Relaxed structures: Au4Ag

Films of Au4Ag with (10-11) faces were cut to different thicknesses. Each has the bulk's composition, and bare surfaces. Indices refer to the conventional cell of the ordered crystal (R-3m). On the cubic axes of the simpler crystal in which Ag and Au aren't told apart, (10-11) is of the type {733}. The in-plane lattice was held at the bulk's, and all atoms relaxed.

Au4Ag (R-3m), relaxed in PBE (VASP):
{"group": "R-3m", "cell": {"a": 2.918, "c": 36.412}, "sites": [["Ag", "3b", 0, 0, 0.5], ["Au", "6c", 0, 0, 0.1008], ["Au", "6c", 0, 0, 0.2999]]}

The (10-11) surface of Au4Ag (R-3m), 5.0 Å film, relaxed in PBE (VASP):
10
Lattice="2.9175 0 0 -1.4588 12.1665 0 0 0 17.533" pbc="T T F"
Au 0 4.007 6.768
Au 0 11.112 7.381
Ag 1.459 6.284 7.473
Au 0 1.323 7.615
Au 0 8.507 8.359
Au 1.459 3.31 9.174
Au 1.459 10.494 9.918
Ag 0 5.532 10.06
Au 1.459 0.705 10.152
Au 1.459 7.81 10.765

The (10-11) surface of Au4Ag (R-3m), 7.6 Å film, relaxed in PBE (VASP):
15
Lattice="2.9175 0 0 -1.4588 12.1665 0 0 0 20.0537" pbc="T T F"
Au 0 4.17 6.412
Au 0 1.464 7.381
Ag 1.459 6.382 7.463
Au 0 11.201 7.714
Au 0 8.491 8.693
Au 1.459 3.654 8.808
Au 1.459 1.029 9.921
Ag 0 5.821 10.027
Au 1.459 10.613 10.133
Au 1.459 7.988 11.246
Au 0 3.151 11.361
Au 0 0.44 12.34
Ag 1.459 5.259 12.591
Au 0 10.178 12.673
Au 0 7.472 13.642

The (10-11) surface of Au4Ag (R-3m), 10.1 Å film, relaxed in PBE (VASP):
20
Lattice="2.9175 0 0 -1.4588 12.1665 0 0 0 22.5744" pbc="T T F"
Au 0 3.859 6.684
Au 0 11.018 7.199
Ag 1.459 6.185 7.406
Au 0 1.202 7.853
Au 0 8.396 8.436
Au 1.459 3.448 9.08
Au 1.459 10.668 9.618
Ag 0 5.833 9.976
Au 1.459 0.903 10.468
Au 1.459 8.116 11.023
Au 0 3.351 11.551
Au 0 10.563 12.106
Ag 1.459 5.634 12.598
Au 0 0.798 12.956
Au 0 8.019 13.495
Au 1.459 3.071 14.139
Au 1.459 10.265 14.721
Ag 0 5.282 15.168
Au 1.459 0.449 15.376
Au 1.459 7.608 15.891
